Crystal record: ScNi4Sb2 (P42/mnm)

The starting structure is that of ScNi4As2 (P42/mnm), with As replaced by Sb.

VASP relaxed the atoms and the lattice in PBE, with PBE PAW potentials (Sc_sv, Ni_pv, Sb), a 520 eV cutoff, Gaussian smearing of 0.1 eV and 4×4×7 k-points along the computed cell's own vectors. The spins are collinear and spin–orbit coupling is left out, so no moment has an orbital part. An atom's moment is the part within a sphere round it, so the atoms' moments needn't add up to the cell's.

Computing times, on virtual CPUs of a shared Intel Xeon server
Method | k-points | Work | Runs | Total CPU time
PBE (VASP) | 4×4×7 | 1 cell of 14 atoms, relaxed | 6 | 8 h
A total includes any relaxation, mostly from another method's geometry, and further runs for band edges, spin states, other properties or references, whose cells and meshes can differ.

The PBE formation energy is against the pure elements, each relaxed by the same method, and has no fitted corrections. In a test on known compounds, such values lay typically 0.05 eV per atom from measured enthalpies, and over 0.18 in one case of ten. It doesn't show whether the crystal is stable against other compounds.

Property | Method and value
Net spin moment of the 14-atom cell | PBE gives 0.00 μB
Formation energy | PBE gives −0.371 eV/atom
Volume | PBE gives 15.53 Å³ per atom

In PBE the state given has no atom with a moment of 0.1 μB or more, and no gap or one of under 0.1 eV. Its spins started with sizes of 1.5 μB on Ni. The crystal was first relaxed from a start with parallel spins, and two other patterns of signs were then tried at that geometry. Both ended with much the same moments as the first. An order that wasn't tried may lie lower. The relaxation kept the symmetry of the atoms and their starting spins. Any distortions of under 0.02 Å were then averaged out.

The crystal is tetragonal, P42/mnm (No. 136), with a = 7.263 Å, c = 4.121 Å. These and the sites are of the conventional cell, and the computed one has 14 atoms.

Element | Site | Position | Spin moment in PBE (μB)
Sc | 2b | 0, 0, 1/2 | 0.00
Ni | 8i | 0.1054, 0.3682, 0 | 0.00
Sb | 4g | 0.2127, 0.7873, 0 | 0.00